Relaxed structures: NiAl

In NiAl, every Al atom was replaced by B, Ti or Mn. Each began in the structure of NiAl, and the atoms and the lattice relaxed within its symmetry.

NiB (Pm-3m), unstable to distortion according to a learned potential, relaxed in PBEsol (VASP):
{"group": "Pm-3m", "cell": {"a": 2.492}, "sites": [["B", "1b", 0.5, 0.5, 0.5], ["Ni", "1a", 0, 0, 0]]}

NiMn (Pm-3m), held on the lattice of NiAl, spin-polarized, relaxed in PBEsol (VASP):
{"group": "Pm-3m", "cell": {"a": 2.862}, "sites": [["Mn", "1b", 0.5, 0.5, 0.5], ["Ni", "1a", 0, 0, 0]]}
